Relaxed structures: YVAs2

Biaxial strain was applied to YVAs2 in the (001) plane. Positive strain is tensile. The atoms and the rest of the lattice relaxed, so that the only stress is the imposed one.

YVAs2 (P4/mmm), spin-polarized, relaxed in PBEsol (VASP):
{"group": "P4/mmm", "cell": {"a": 3.863, "c": 5.431}, "sites": [["As", "1b", 0, 0, 0.5], ["As", "1c", 0.5, 0.5, 0], ["V", "1d", 0.5, 0.5, 0.5], ["Y", "1a", 0, 0, 0]]}

YVAs2 (P4/mmm), -3% biaxial strain in the (001) plane, spin-polarized, relaxed in PBEsol (VASP):
{"group": "P4/mmm", "cell": {"a": 3.747, "c": 5.461}, "sites": [["As", "1b", 0, 0, 0.5], ["As", "1c", 0.5, 0.5, 0], ["V", "1d", 0.5, 0.5, 0.5], ["Y", "1a", 0, 0, 0]]}

YVAs2 (P4/mmm), -1.5% biaxial strain in the (001) plane, spin-polarized, relaxed in PBEsol (VASP):
{"group": "P4/mmm", "cell": {"a": 3.805, "c": 5.446}, "sites": [["As", "1b", 0, 0, 0.5], ["As", "1c", 0.5, 0.5, 0], ["V", "1d", 0.5, 0.5, 0.5], ["Y", "1a", 0, 0, 0]]}

YVAs2 (P4/mmm), +1.5% biaxial strain in the (001) plane, spin-polarized, relaxed in PBEsol (VASP):
{"group": "P4/mmm", "cell": {"a": 3.921, "c": 5.415}, "sites": [["As", "1b", 0, 0, 0.5], ["As", "1c", 0.5, 0.5, 0], ["V", "1d", 0.5, 0.5, 0.5], ["Y", "1a", 0, 0, 0]]}

YVAs2 (P4/mmm), +3% biaxial strain in the (001) plane, spin-polarized, relaxed in PBEsol (VASP):
{"group": "P4/mmm", "cell": {"a": 3.979, "c": 5.399}, "sites": [["As", "1b", 0, 0, 0.5], ["As", "1c", 0.5, 0.5, 0], ["V", "1d", 0.5, 0.5, 0.5], ["Y", "1a", 0, 0, 0]]}

YVAs2 (P4/mmm), +3% biaxial strain in the (001) plane, other dimensions held, spin-polarized, relaxed in PBEsol (VASP):
{"group": "P4/mmm", "cell": {"a": 3.979, "c": 5.431}, "sites": [["As", "1b", 0, 0, 0.5], ["As", "1c", 0.5, 0.5, 0], ["V", "1d", 0.5, 0.5, 0.5], ["Y", "1a", 0, 0, 0]]}
